Relaxed structures: GeSn5

A uniaxial stress strained GeSn5 along [0001]. Positive strain is tensile. Indices refer to the conventional cell of the ordered crystal (P3m1). On the cubic axes of the simpler crystal in which Sn and Ge aren't told apart, [0001] is of the type <111>. The atoms and the rest of the lattice relaxed, so that the only stress is the imposed one.

GeSn5 (P3m1), -1.5% uniaxial strain along [0001], relaxed in PBEsol (VASP):
{"group": "P3m1", "cell": {"a": 4.539, "c": 10.939}, "sites": [["Ge", "1a", 0, 0, 0.1651], ["Sn", "1a", 0, 0, 0.4062], ["Sn", "1b", "1/3", "2/3", 0.4942], ["Sn", "1b", "1/3", "2/3", 0.7504], ["Sn", "1c", "2/3", "1/3", 0.0957], ["Sn", "1c", "2/3", "1/3", 0.8384]]}

GeSn5 (P3m1), -3% uniaxial strain along [0001], relaxed in PBEsol (VASP):
{"group": "P3m1", "cell": {"a": 4.558, "c": 10.773}, "sites": [["Ge", "1a", 0, 0, 0.1638], ["Sn", "1a", 0, 0, 0.4075], ["Sn", "1b", "1/3", "2/3", 0.4928], ["Sn", "1b", "1/3", "2/3", 0.7516], ["Sn", "1c", "2/3", "1/3", 0.097], ["Sn", "1c", "2/3", "1/3", 0.8372]]}

GeSn5 (P3m1), -4.5% uniaxial strain along [0001], relaxed in PBEsol (VASP):
{"group": "P3m1", "cell": {"a": 4.578, "c": 10.606}, "sites": [["Ge", "1a", 0, 0, 0.1618], ["Sn", "1a", 0, 0, 0.4084], ["Sn", "1b", "1/3", "2/3", 0.4914], ["Sn", "1b", "1/3", "2/3", 0.7531], ["Sn", "1c", "2/3", "1/3", 0.099], ["Sn", "1c", "2/3", "1/3", 0.8363]]}

GeSn5 (P3m1), -4.5% uniaxial strain along [0001], other dimensions held, relaxed in PBEsol (VASP):
{"group": "P3m1", "cell": {"a": 4.523, "c": 10.606}, "sites": [["Ge", "1a", 0, 0, 0.1625], ["Sn", "1a", 0, 0, 0.4077], ["Sn", "1b", "1/3", "2/3", 0.4922], ["Sn", "1b", "1/3", "2/3", 0.7523], ["Sn", "1c", "2/3", "1/3", 0.0982], ["Sn", "1c", "2/3", "1/3", 0.8371]]}
